Relaxed structures: AlB2PAs2

One point defect at a time was put into AlB2PAs2: As vacancy; B-on-As antisite; P-on-As antisite. The perfect cell has 30 atoms. Its lattice was held, and the atoms relaxed.

A neutral As vacancy in AlB2PAs2 (Imm2), 30-atom cell, spin-polarized, relaxed in r2SCAN:
29
Lattice="5.2789 -5.2803 2.5487 -5.2789 -5.2803 -2.5487 7.0385 0 -5.0974" pbc="T T T"
P 1.668 -5.326 -7.436
As 3.506 -7.196 -5.234
As 3.497 -3.342 -5.224
B 3.537 -8.79 -3.887
B 7.019 -8.849 -3.926
B 3.544 -1.735 -3.862
B 7.032 -1.734 -3.861
Al 3.505 -5.274 -3.752
Al 7.062 -5.287 -3.731
Al -3.519 -5.225 -3.709
Al -0.017 -5.24 -3.737
As 5.281 -8.593 -2.681
As 5.285 -1.918 -2.654
As 1.791 -8.573 -2.632
As 1.801 -1.883 -2.647
P 8.855 -5.297 -2.283
P -1.758 -5.235 -2.213
P 1.753 -5.235 -2.241
P 5.268 -5.233 -2.224
B 5.591 -6.944 -1.488
B 1.573 -6.925 -1.374
B -1.798 -7.057 -1.317
B 1.758 -3.505 -1.307
B 5.286 -3.502 -1.272
B -1.75 -3.597 -1.123
As -0.046 -7.203 -0.13
As 3.51 -3.435 -0.091
As 0.011 -3.336 -0.094
Al 3.459 -5.714 1.087

A neutral As vacancy in AlB2PAs2 (Imm2), 30-atom cell, spin-polarized, relaxed in PBEsol:
29
Lattice="5.2513 -5.2603 2.5433 -5.2513 -5.2603 -2.5433 7.0017 0 -5.0866" pbc="T T T"
P 1.644 -5.319 -7.415
As 3.499 -7.17 -5.225
As 3.464 -3.311 -5.217
B 3.536 -8.77 -3.895
B 6.971 -8.82 -3.927
B 3.511 -1.728 -3.843
B 7.005 -1.724 -3.836
Al 7.023 -5.27 -3.711
Al -3.501 -5.206 -3.697
Al -0.011 -5.225 -3.734
Al 3.495 -5.249 -3.749
As 5.26 -8.555 -2.684
As 1.786 -8.547 -2.655
As 1.785 -1.888 -2.634
As 5.253 -1.929 -2.649
P 8.834 -5.293 -2.282
P 1.761 -5.212 -2.208
P 5.233 -5.215 -2.195
P -1.74 -5.127 -2.199
B 5.539 -6.926 -1.465
B 1.542 -6.913 -1.411
B -1.786 -6.985 -1.324
B 1.75 -3.488 -1.28
B 5.246 -3.492 -1.262
B -1.748 -3.396 -1.166
As -0.042 -7.18 -0.137
As 3.494 -3.443 -0.062
As 0.009 -3.305 -0.084
Al 3.459 -5.923 1.06

A neutral B-on-As antisite in AlB2PAs2 (Imm2), 30-atom cell, relaxed in r2SCAN:
30
Lattice="5.2789 -5.2803 2.5487 -5.2789 -5.2803 -2.5487 7.0385 0 -5.0974" pbc="T T T"
P 1.709 -5.295 -7.383
As 3.532 -3.329 -5.28
As 3.536 -7.205 -5.218
B 3.541 -8.825 -3.886
B 7.016 -8.802 -3.88
B 3.476 -1.746 -3.885
B 7.045 -1.743 -3.877
Al -3.513 -5.279 -3.753
Al 6.989 -5.271 -3.75
Al 3.538 -5.244 -3.762
Al 0.026 -5.284 -3.733
As 1.707 -1.939 -2.674
As 5.266 -1.931 -2.682
As 1.809 -8.607 -2.646
As 5.249 -8.616 -2.642
P 8.815 -5.304 -2.302
P -1.754 -5.236 -2.257
P 1.8 -5.294 -2.205
P 5.256 -5.291 -2.18
B -1.754 -3.302 -1.492
B -1.728 -7.014 -1.301
B 1.77 -3.525 -1.313
B 5.265 -3.513 -1.307
B 1.992 -6.991 -1.152
B 5.061 -7.008 -1.152
B 3.522 -7.372 -0.259
As -0.026 -3.327 -0.158
As 0.044 -7.21 -0.125
As 3.523 -3.379 -0.107
Al 3.511 -5.526 1.174

A neutral B-on-As antisite in AlB2PAs2 (Imm2), 30-atom cell, relaxed in PBEsol:
30
Lattice="5.2513 -5.2603 2.5433 -5.2513 -5.2603 -2.5433 7.0017 0 -5.0866" pbc="T T T"
P 1.686 -5.272 -7.358
As 3.516 -3.305 -5.279
As 3.517 -7.185 -5.214
B 3.52 -8.791 -3.878
B 6.975 -8.769 -3.872
B 3.457 -1.739 -3.875
B 7.005 -1.734 -3.868
Al 3.523 -5.221 -3.759
Al -3.499 -5.259 -3.748
Al 0.028 -5.261 -3.73
Al 6.952 -5.249 -3.745
As 1.694 -1.943 -2.679
As 5.236 -1.935 -2.682
As 1.798 -8.559 -2.645
As 5.225 -8.566 -2.642
P 8.782 -5.28 -2.286
P 1.794 -5.276 -2.179
P 5.23 -5.273 -2.151
P -1.745 -5.209 -2.231
B -1.746 -3.285 -1.489
B -1.717 -6.984 -1.299
B 1.761 -3.509 -1.305
B 5.239 -3.498 -1.297
B 1.985 -6.972 -1.149
B 5.031 -6.989 -1.149
B 3.506 -7.348 -0.256
As -0.03 -3.303 -0.165
As 0.052 -7.192 -0.135
As 3.504 -3.359 -0.1
Al 3.49 -5.548 1.136

A neutral P-on-As antisite in AlB2PAs2 (Imm2), 30-atom cell, relaxed in r2SCAN:
30
Lattice="5.2789 -5.2803 2.5487 -5.2789 -5.2803 -2.5487 7.0385 0 -5.0974" pbc="T T T"
P 1.748 -5.279 -7.36
As 3.522 -3.336 -5.251
As 3.527 -7.211 -5.229
B 3.526 -8.819 -3.876
B 7.028 -8.806 -3.868
B 3.502 -1.747 -3.879
B 7.039 -1.746 -3.872
Al -3.522 -5.285 -3.755
Al 3.529 -5.269 -3.757
Al 0.014 -5.292 -3.746
Al 7.019 -5.277 -3.749
As 1.776 -8.627 -2.677
As 5.268 -8.63 -2.671
As 1.737 -1.942 -2.679
As 5.273 -1.937 -2.686
P -1.757 -5.263 -2.269
P 8.8 -5.283 -2.275
P 1.778 -5.29 -2.241
P 5.268 -5.288 -2.231
B -1.76 -3.471 -1.378
B -1.747 -7.018 -1.319
B 1.831 -7.039 -1.28
B 5.21 -7.042 -1.278
B 1.763 -3.534 -1.314
B 5.278 -3.527 -1.311
As 0.019 -7.211 -0.129
P 3.52 -7.223 -0.142
As -0.011 -3.337 -0.145
As 3.522 -3.347 -0.125
Al 3.519 -5.331 1.307

A neutral P-on-As antisite in AlB2PAs2 (Imm2), 30-atom cell, relaxed in PBEsol:
30
Lattice="5.2513 -5.2603 2.5433 -5.2513 -5.2603 -2.5433 7.0017 0 -5.0866" pbc="T T T"
P 1.738 -5.259 -7.331
As 3.509 -7.193 -5.225
As 3.504 -3.312 -5.249
B 3.508 -8.784 -3.868
B 6.991 -8.771 -3.858
B 3.482 -1.742 -3.869
B 7.002 -1.74 -3.863
Al 3.512 -5.247 -3.751
Al -3.504 -5.265 -3.749
Al 0.016 -5.273 -3.74
Al 6.98 -5.256 -3.743
As 1.767 -8.583 -2.678
As 5.24 -8.587 -2.672
As 1.726 -1.946 -2.681
As 5.244 -1.941 -2.688
P 8.754 -5.263 -2.258
P -1.747 -5.242 -2.25
P 1.771 -5.271 -2.221
P 5.24 -5.27 -2.21
B -1.751 -3.455 -1.376
B -1.737 -6.99 -1.315
B 1.824 -7.015 -1.275
B 5.181 -7.018 -1.272
B 1.754 -3.52 -1.309
B 5.251 -3.512 -1.306
As -0.012 -3.314 -0.153
As 0.021 -7.193 -0.137
P 3.502 -7.207 -0.149
As 3.503 -3.323 -0.131
Al 3.501 -5.314 1.3
